Relaxed structures: In3GaSe4

In In3GaSe4, one Se atom in 24 (site 1 of 4) was replaced by P, S or Sb. All runs used one cell of 48 atoms, in which the atoms and the lattice relaxed.

In3GaSe4 (P-6m2), relaxed in r2SCAN+D3(BJ):
{"group": "P-6m2", "cell": {"a": 3.949, "c": 33.557}, "sites": [["Ga", "2h", "1/3", "2/3", 0.0363], ["In", "2h", "1/3", "2/3", 0.4586], ["In", "2i", "2/3", "1/3", 0.2029], ["In", "2i", "2/3", "1/3", 0.2857], ["Se", "2h", "1/3", "2/3", 0.164], ["Se", "2h", "1/3", "2/3", 0.3246], ["Se", "2i", "2/3", "1/3", 0.068], ["Se", "2i", "2/3", "1/3", 0.4197]]}

In3GaSe4 (P-6m2), relaxed in rVV10:
{"group": "P-6m2", "cell": {"a": 4.042, "c": 33.396}, "sites": [["Ga", "2h", "1/3", "2/3", 0.0373], ["In", "2h", "1/3", "2/3", 0.4576], ["In", "2i", "2/3", "1/3", 0.2021], ["In", "2i", "2/3", "1/3", 0.2869], ["Se", "2h", "1/3", "2/3", 0.1624], ["Se", "2h", "1/3", "2/3", 0.3265], ["Se", "2i", "2/3", "1/3", 0.0699], ["Se", "2i", "2/3", "1/3", 0.4179]]}

In3GaSe4 (P-6m2), relaxed in r2SCAN+D4:
{"group": "P-6m2", "cell": {"a": 3.955, "c": 33.735}, "sites": [["Ga", "2h", "1/3", "2/3", 0.0362], ["In", "2h", "1/3", "2/3", 0.4587], ["In", "2i", "2/3", "1/3", 0.2029], ["In", "2i", "2/3", "1/3", 0.2855], ["Se", "2h", "1/3", "2/3", 0.1643], ["Se", "2h", "1/3", "2/3", 0.3241], ["Se", "2i", "2/3", "1/3", 0.0676], ["Se", "2i", "2/3", "1/3", 0.4201]]}

P substituting for Se (site 1 of 4) in In3GaSe4 (P-6m2), 1 in 24, spin-polarized, relaxed in r2SCAN+D3(BJ):
{"group": "P31m", "cell": {"a": 6.844, "c": 33.225}, "sites": [["Ga", "3c", 0, 0.6681, 0.9654], ["Ga", "3c", 0, 0.6845, 0.0396], ["In", "1a", 0, 0, 0.2], ["In", "1a", 0, 0, 0.2837], ["In", "1a", 0, 0, 0.7155], ["In", "1a", 0, 0, 0.7992], ["In", "2b", "1/3", "2/3", 0.1999], ["In", "2b", "1/3", "2/3", 0.2837], ["In", "2b", "1/3", "2/3", 0.7154], ["In", "2b", "1/3", "2/3", 0.7991], ["In", "3c", 0, 0.6665, 0.5414], ["In", "3c", 0, 0.6666, 0.4577], ["P", "1a", 0, 0, 0.0683], ["Se", "1a", 0, 0, 0.4185], ["Se", "1a", 0, 0, 0.5805], ["Se", "1a", 0, 0, 0.9324], ["Se", "2b", "1/3", "2/3", 0.0668], ["Se", "2b", "1/3", "2/3", 0.4185], ["Se", "2b", "1/3", "2/3", 0.5806], ["Se", "2b", "1/3", "2/3", 0.9335], ["Se", "3c", 0, 0.6665, 0.8383], ["Se", "3c", 0, 0.6666, 0.3229], ["Se", "3c", 0, 0.6668, 0.6762], ["Se", "3c", 0, 0.6671, 0.1609]]}

P substituting for Se (site 1 of 4) in In3GaSe4 (P-6m2), 1 in 24, spin-polarized, relaxed in rVV10:
{"group": "P31m", "cell": {"a": 6.996, "c": 33.188}, "sites": [["Ga", "3c", 0, 0.3133, 0.9599], ["Ga", "3c", 0, 0.3323, 0.0358], ["In", "1a", 0, 0, 0.2004], ["In", "1a", 0, 0, 0.2858], ["In", "1a", 0, 0, 0.7148], ["In", "1a", 0, 0, 0.8001], ["In", "2b", "1/3", "2/3", 0.2006], ["In", "2b", "1/3", "2/3", 0.2859], ["In", "2b", "1/3", "2/3", 0.7148], ["In", "2b", "1/3", "2/3", 0.8002], ["In", "3c", 0, 0.333, 0.4577], ["In", "3c", 0, 0.333, 0.543], ["P", "1a", 0, 0, 0.9297], ["Se", "1a", 0, 0, 0.0697], ["Se", "1a", 0, 0, 0.4176], ["Se", "1a", 0, 0, 0.5831], ["Se", "2b", "1/3", "2/3", 0.0688], ["Se", "2b", "1/3", "2/3", 0.4178], ["Se", "2b", "1/3", "2/3", 0.5829], ["Se", "2b", "1/3", "2/3", 0.9319], ["Se", "3c", 0, 0.3329, 0.84], ["Se", "3c", 0, 0.3332, 0.3259], ["Se", "3c", 0, 0.3334, 0.6748], ["Se", "3c", 0, 0.3336, 0.1606]]}

P substituting for Se (site 1 of 4) in In3GaSe4 (P-6m2), 1 in 24, spin-polarized, relaxed in r2SCAN+D4:
{"group": "P31m", "cell": {"a": 6.853, "c": 33.397}, "sites": [["Ga", "3c", 0, 0.3156, 0.9606], ["Ga", "3c", 0, 0.3319, 0.0344], ["In", "1a", 0, 0, 0.2007], ["In", "1a", 0, 0, 0.2842], ["In", "1a", 0, 0, 0.7167], ["In", "1a", 0, 0, 0.8001], ["In", "2b", "1/3", "2/3", 0.2008], ["In", "2b", "1/3", "2/3", 0.2842], ["In", "2b", "1/3", "2/3", 0.7167], ["In", "2b", "1/3", "2/3", 0.8001], ["In", "3c", 0, 0.3334, 0.5422], ["In", "3c", 0, 0.3335, 0.4588], ["P", "1a", 0, 0, 0.9321], ["Se", "1a", 0, 0, 0.0672], ["Se", "1a", 0, 0, 0.4199], ["Se", "1a", 0, 0, 0.5811], ["Se", "2b", "1/3", "2/3", 0.0661], ["Se", "2b", "1/3", "2/3", 0.4198], ["Se", "2b", "1/3", "2/3", 0.5812], ["Se", "2b", "1/3", "2/3", 0.9335], ["Se", "3c", 0, 0.333, 0.8389], ["Se", "3c", 0, 0.3333, 0.3232], ["Se", "3c", 0, 0.3334, 0.6777], ["Se", "3c", 0, 0.3335, 0.1619]]}

S substituting for Se (site 1 of 4) in In3GaSe4 (P-6m2), 1 in 24, relaxed in r2SCAN+D3(BJ):
{"group": "P31m", "cell": {"a": 6.829, "c": 33.515}, "sites": [["Ga", "3c", 0, 0.6688, 0.9645], ["Ga", "3c", 0, 0.6748, 0.0373], ["In", "1a", 0, 0, 0.2023], ["In", "1a", 0, 0, 0.2853], ["In", "1a", 0, 0, 0.7145], ["In", "1a", 0, 0, 0.7975], ["In", "2b", "1/3", "2/3", 0.2021], ["In", "2b", "1/3", "2/3", 0.2851], ["In", "2b", "1/3", "2/3", 0.7145], ["In", "2b", "1/3", "2/3", 0.7975], ["In", "3c", 0, 0.6667, 0.5413], ["In", "3c", 0, 0.6667, 0.4583], ["S", "1a", 0, 0, 0.0651], ["Se", "1a", 0, 0, 0.4193], ["Se", "1a", 0, 0, 0.5804], ["Se", "1a", 0, 0, 0.9319], ["Se", "2b", "1/3", "2/3", 0.0685], ["Se", "2b", "1/3", "2/3", 0.4193], ["Se", "2b", "1/3", "2/3", 0.5804], ["Se", "2b", "1/3", "2/3", 0.9331], ["Se", "3c", 0, 0.6664, 0.3242], ["Se", "3c", 0, 0.6666, 0.8365], ["Se", "3c", 0, 0.6667, 0.6755], ["Se", "3c", 0, 0.6672, 0.1632]]}

S substituting for Se (site 1 of 4) in In3GaSe4 (P-6m2), 1 in 24, relaxed in rVV10:
{"group": "P31m", "cell": {"a": 6.987, "c": 33.369}, "sites": [["Ga", "3c", 0, 0.3248, 0.9618], ["Ga", "3c", 0, 0.3311, 0.0365], ["In", "1a", 0, 0, 0.2015], ["In", "1a", 0, 0, 0.2864], ["In", "1a", 0, 0, 0.7137], ["In", "1a", 0, 0, 0.7985], ["In", "2b", "1/3", "2/3", 0.2017], ["In", "2b", "1/3", "2/3", 0.2865], ["In", "2b", "1/3", "2/3", 0.7139], ["In", "2b", "1/3", "2/3", 0.7987], ["In", "3c", 0, 0.3332, 0.5425], ["In", "3c", 0, 0.3333, 0.4577], ["S", "1a", 0, 0, 0.9335], ["Se", "1a", 0, 0, 0.0701], ["Se", "1a", 0, 0, 0.4179], ["Se", "1a", 0, 0, 0.5824], ["Se", "2b", "1/3", "2/3", 0.0688], ["Se", "2b", "1/3", "2/3", 0.4179], ["Se", "2b", "1/3", "2/3", 0.5823], ["Se", "2b", "1/3", "2/3", 0.9297], ["Se", "3c", 0, 0.3328, 0.8385], ["Se", "3c", 0, 0.3332, 0.3263], ["Se", "3c", 0, 0.3337, 0.674], ["Se", "3c", 0, 0.3337, 0.1618]]}

S substituting for Se (site 1 of 4) in In3GaSe4 (P-6m2), 1 in 24, relaxed in r2SCAN+D4:
{"group": "P31m", "cell": {"a": 6.837, "c": 33.7}, "sites": [["Ga", "3c", 0, 0.6688, 0.9647], ["Ga", "3c", 0, 0.6748, 0.0371], ["In", "1a", 0, 0, 0.2023], ["In", "1a", 0, 0, 0.2849], ["In", "1a", 0, 0, 0.7149], ["In", "1a", 0, 0, 0.7975], ["In", "2b", "1/3", "2/3", 0.2021], ["In", "2b", "1/3", "2/3", 0.2848], ["In", "2b", "1/3", "2/3", 0.7148], ["In", "2b", "1/3", "2/3", 0.7975], ["In", "3c", 0, 0.6667, 0.5412], ["In", "3c", 0, 0.6668, 0.4585], ["S", "1a", 0, 0, 0.0647], ["Se", "1a", 0, 0, 0.4197], ["Se", "1a", 0, 0, 0.58], ["Se", "1a", 0, 0, 0.9323], ["Se", "2b", "1/3", "2/3", 0.0682], ["Se", "2b", "1/3", "2/3", 0.4198], ["Se", "2b", "1/3", "2/3", 0.5799], ["Se", "2b", "1/3", "2/3", 0.9335], ["Se", "3c", 0, 0.6664, 0.3236], ["Se", "3c", 0, 0.6666, 0.8363], ["Se", "3c", 0, 0.6667, 0.6761], ["Se", "3c", 0, 0.6671, 0.1634]]}

Sb substituting for Se (site 1 of 4) in In3GaSe4 (P-6m2), 1 in 24, spin-polarized, relaxed in r2SCAN+D3(BJ):
{"group": "P31m", "cell": {"a": 6.885, "c": 33.311}, "sites": [["Ga", "3c", 0, 0.662, 0.0368], ["Ga", "3c", 0, 0.6649, 0.963], ["In", "1a", 0, 0, 0.2022], ["In", "1a", 0, 0, 0.2858], ["In", "1a", 0, 0, 0.7145], ["In", "1a", 0, 0, 0.798], ["In", "2b", "1/3", "2/3", 0.2022], ["In", "2b", "1/3", "2/3", 0.2858], ["In", "2b", "1/3", "2/3", 0.7144], ["In", "2b", "1/3", "2/3", 0.7979], ["In", "3c", 0, 0.6667, 0.5419], ["In", "3c", 0, 0.6667, 0.4583], ["Sb", "1a", 0, 0, 0.0726], ["Se", "1a", 0, 0, 0.4196], ["Se", "1a", 0, 0, 0.5806], ["Se", "1a", 0, 0, 0.9317], ["Se", "2b", "1/3", "2/3", 0.0656], ["Se", "2b", "1/3", "2/3", 0.4196], ["Se", "2b", "1/3", "2/3", 0.5806], ["Se", "2b", "1/3", "2/3", 0.9308], ["Se", "3c", 0, 0.6665, 0.8366], ["Se", "3c", 0, 0.6666, 0.1635], ["Se", "3c", 0, 0.6668, 0.3245], ["Se", "3c", 0, 0.6668, 0.6757]]}

Sb substituting for Se (site 1 of 4) in In3GaSe4 (P-6m2), 1 in 24, spin-polarized, relaxed in rVV10:
{"group": "P31m", "cell": {"a": 7.039, "c": 33.275}, "sites": [["Ga", "3c", 0, 0.6644, 0.9617], ["Ga", "3c", 0, 0.6645, 0.0372], ["In", "1a", 0, 0, 0.2024], ["In", "1a", 0, 0, 0.2875], ["In", "1a", 0, 0, 0.7132], ["In", "1a", 0, 0, 0.7983], ["In", "2b", "1/3", "2/3", 0.2022], ["In", "2b", "1/3", "2/3", 0.2874], ["In", "2b", "1/3", "2/3", 0.7132], ["In", "2b", "1/3", "2/3", 0.7983], ["In", "3c", 0, 0.6668, 0.5428], ["In", "3c", 0, 0.6668, 0.4577], ["Sb", "1a", 0, 0, 0.0748], ["Se", "1a", 0, 0, 0.4182], ["Se", "1a", 0, 0, 0.5823], ["Se", "1a", 0, 0, 0.9295], ["Se", "2b", "1/3", "2/3", 0.0666], ["Se", "2b", "1/3", "2/3", 0.4183], ["Se", "2b", "1/3", "2/3", 0.5823], ["Se", "2b", "1/3", "2/3", 0.9283], ["Se", "3c", 0, 0.6665, 0.8376], ["Se", "3c", 0, 0.6665, 0.3269], ["Se", "3c", 0, 0.6666, 0.6737], ["Se", "3c", 0, 0.667, 0.1627]]}

Sb substituting for Se (site 1 of 4) in In3GaSe4 (P-6m2), 1 in 24, spin-polarized, relaxed in r2SCAN+D4:
{"group": "P31m", "cell": {"a": 6.895, "c": 33.48}, "sites": [["Ga", "3c", 0, 0.335, 0.0368], ["Ga", "3c", 0, 0.3377, 0.9633], ["In", "1a", 0, 0, 0.2019], ["In", "1a", 0, 0, 0.2851], ["In", "1a", 0, 0, 0.7147], ["In", "1a", 0, 0, 0.7979], ["In", "2b", "1/3", "2/3", 0.202], ["In", "2b", "1/3", "2/3", 0.2852], ["In", "2b", "1/3", "2/3", 0.7146], ["In", "2b", "1/3", "2/3", 0.7978], ["In", "3c", 0, 0.3333, 0.5415], ["In", "3c", 0, 0.3333, 0.4583], ["Sb", "1a", 0, 0, 0.9277], ["Se", "1a", 0, 0, 0.068], ["Se", "1a", 0, 0, 0.4198], ["Se", "1a", 0, 0, 0.58], ["Se", "2b", "1/3", "2/3", 0.0688], ["Se", "2b", "1/3", "2/3", 0.4198], ["Se", "2b", "1/3", "2/3", 0.58], ["Se", "2b", "1/3", "2/3", 0.9348], ["Se", "3c", 0, 0.3332, 0.6761], ["Se", "3c", 0, 0.3333, 0.3237], ["Se", "3c", 0, 0.3334, 0.8363], ["Se", "3c", 0, 0.3335, 0.1636]]}
